Relaxed structures: Ba3Ti2O6

In Ba3Ti2O6, one Ti atom in 6 was replaced by Cd or Sn. All runs used one cell of 33 atoms, in which the atoms and the lattice relaxed.

Ba3Ti2O6 (started in I4/mmm), relaxed in HSE06:
{"group": "Fmmm", "cell": {"a": 5.606, "b": 5.608, "c": 21.786}, "sites": [["Ba", "4a", 0, 0, 0], ["Ba", "8i", 0, 0, 0.1826], ["O", "8i", 0, 0, 0.3119], ["O", "16j", 0.25, 0.25, 0.0938], ["Ti", "8i", 0, 0, 0.3998]]}

Cd substituting for Ti in Ba3Ti2O6 (I4/mmm), 1 in 6, relaxed in r2SCAN:
{"group": "Fmm2", "cell": {"a": 5.74, "b": 17.211, "c": 21.621}, "sites": [["Ba", "4a", 0, 0, 0.0009], ["Ba", "4a", 0, 0, 0.1761], ["Ba", "4a", 0, 0, 0.8197], ["Ba", "8c", 0, 0.1515, 0.6808], ["Ba", "8c", 0, 0.1656, 0.3182], ["Ba", "8c", 0, 0.1705, 0.501], ["Cd", "4a", 0, 0, 0.559], ["O", "4a", 0, 0, 0.3182], ["O", "4a", 0, 0, 0.7048], ["O", "8b", 0.25, 0.25, 0.0905], ["O", "8b", 0.25, 0.25, 0.4083], ["O", "8c", 0, 0.1687, 0.8125], ["O", "8c", 0, 0.1693, 0.1918], ["O", "16e", 0.2266, 0.0947, 0.0903], ["O", "16e", 0.2461, 0.0857, 0.9105], ["Ti", "4a", 0, 0, 0.4044], ["Ti", "8c", 0, 0.166, 0.8974], ["Ti", "8c", 0, 0.1703, 0.1064]]}

Cd substituting for Ti in Ba3Ti2O6 (I4/mmm), 1 in 6, relaxed in PBEsol (doubtful: it relaxed to a cell whose proportions differ from the given one's by over 8%):
{"group": "Fmm2", "cell": {"a": 5.7, "b": 17.08, "c": 21.348}, "sites": [["Ba", "4a", 0, 0, 0.0011], ["Ba", "4a", 0, 0, 0.1761], ["Ba", "4a", 0, 0, 0.8202], ["Ba", "8c", 0, 0.151, 0.6807], ["Ba", "8c", 0, 0.1654, 0.3185], ["Ba", "8c", 0, 0.1705, 0.501], ["Cd", "4a", 0, 0, 0.5579], ["O", "4a", 0, 0, 0.3175], ["O", "4a", 0, 0, 0.7049], ["O", "8b", 0.25, 0.25, 0.0903], ["O", "8b", 0.25, 0.25, 0.4085], ["O", "8c", 0, 0.1686, 0.812], ["O", "8c", 0, 0.1687, 0.1924], ["O", "16e", 0.2277, 0.0941, 0.09], ["O", "16e", 0.2468, 0.0855, 0.9108], ["Ti", "4a", 0, 0, 0.4046], ["Ti", "8c", 0, 0.1662, 0.8977], ["Ti", "8c", 0, 0.1703, 0.1061]]}

Cd substituting for Ti in Ba3Ti2O6 (I4/mmm), 1 in 6, relaxed in HSE06:
{"group": "Fmm2", "cell": {"a": 5.717, "b": 17.15, "c": 21.667}, "sites": [["Ba", "4a", 0, 0, 0.1801], ["Ba", "4a", 0, 0, 0.825], ["Ba", "4a", 0, 0, 0.9993], ["Ba", "8c", 0, 0.1504, 0.3197], ["Ba", "8c", 0, 0.1656, 0.6817], ["Ba", "8c", 0, 0.1711, 0.4989], ["Cd", "4a", 0, 0, 0.442], ["O", "4a", 0, 0, 0.2938], ["O", "4a", 0, 0, 0.6804], ["O", "8b", 0.25, 0.25, 0.0921], ["O", "8b", 0.25, 0.25, 0.4091], ["O", "8c", 0, 0.1687, 0.1865], ["O", "8c", 0, 0.1688, 0.8088], ["O", "16e", 0.2265, 0.0948, 0.9095], ["O", "16e", 0.2459, 0.0859, 0.0899], ["Ti", "4a", 0, 0, 0.5957], ["Ti", "8c", 0, 0.1661, 0.1027], ["Ti", "8c", 0, 0.1704, 0.8935]]}

Sn substituting for Ti in Ba3Ti2O6 (I4/mmm), 1 in 6, relaxed in r2SCAN:
{"group": "Fmm2", "cell": {"a": 5.734, "b": 17.223, "c": 21.457}, "sites": [["Ba", "4a", 0, 0, 0.1802], ["Ba", "4a", 0, 0, 0.8161], ["Ba", "4a", 0, 0, 0.9978], ["Ba", "8c", 0, 0.1636, 0.6833], ["Ba", "8c", 0, 0.1678, 0.3186], ["Ba", "8c", 0, 0.1705, 0.5001], ["O", "4a", 0, 0, 0.3105], ["O", "4a", 0, 0, 0.6841], ["O", "8b", 0.25, 0.25, 0.0934], ["O", "8b", 0.25, 0.25, 0.4072], ["O", "8c", 0, 0.1641, 0.8115], ["O", "8c", 0, 0.1728, 0.1921], ["O", "16e", 0.2314, 0.0915, 0.0949], ["O", "16e", 0.2478, 0.0823, 0.4076], ["Sn", "4a", 0, 0, 0.5843], ["Ti", "4a", 0, 0, 0.3972], ["Ti", "8c", 0, 0.1663, 0.8999], ["Ti", "8c", 0, 0.1694, 0.1038]]}

Sn substituting for Ti in Ba3Ti2O6 (I4/mmm), 1 in 6, relaxed in PBEsol (doubtful: it relaxed to a cell whose proportions differ from the given one's by over 8%):
{"group": "Fmm2", "cell": {"a": 5.703, "b": 17.131, "c": 21.136}, "sites": [["Ba", "4a", 0, 0, 0.1797], ["Ba", "4a", 0, 0, 0.8164], ["Ba", "4a", 0, 0, 0.9977], ["Ba", "8c", 0, 0.1631, 0.6832], ["Ba", "8c", 0, 0.1675, 0.3192], ["Ba", "8c", 0, 0.1703, 0.4998], ["O", "4a", 0, 0, 0.3102], ["O", "4a", 0, 0, 0.6854], ["O", "8b", 0.25, 0.25, 0.0926], ["O", "8b", 0.25, 0.25, 0.4077], ["O", "8c", 0, 0.1642, 0.8108], ["O", "8c", 0, 0.1734, 0.1927], ["O", "16e", 0.2311, 0.0917, 0.0941], ["O", "16e", 0.2486, 0.0827, 0.4083], ["Sn", "4a", 0, 0, 0.583], ["Ti", "4a", 0, 0, 0.3983], ["Ti", "8c", 0, 0.1662, 0.8999], ["Ti", "8c", 0, 0.1701, 0.1039]]}

Sn substituting for Ti in Ba3Ti2O6 (I4/mmm), 1 in 6, relaxed in HSE06:
{"group": "Fmm2", "cell": {"a": 5.709, "b": 17.154, "c": 21.479}, "sites": [["Ba", "4a", 0, 0, 0.1797], ["Ba", "4a", 0, 0, 0.8162], ["Ba", "4a", 0, 0, 0.9977], ["Ba", "8c", 0, 0.1635, 0.6831], ["Ba", "8c", 0, 0.1681, 0.3185], ["Ba", "8c", 0, 0.1707, 0.5003], ["O", "4a", 0, 0, 0.3108], ["O", "4a", 0, 0, 0.6842], ["O", "8b", 0.25, 0.25, 0.094], ["O", "8b", 0.25, 0.25, 0.4064], ["O", "8c", 0, 0.1637, 0.8123], ["O", "8c", 0, 0.1727, 0.1916], ["O", "16e", 0.2313, 0.0916, 0.0957], ["O", "16e", 0.2465, 0.0819, 0.4068], ["Sn", "4a", 0, 0, 0.5849], ["Ti", "4a", 0, 0, 0.396], ["Ti", "8c", 0, 0.1665, 0.9001], ["Ti", "8c", 0, 0.1693, 0.1039]]}
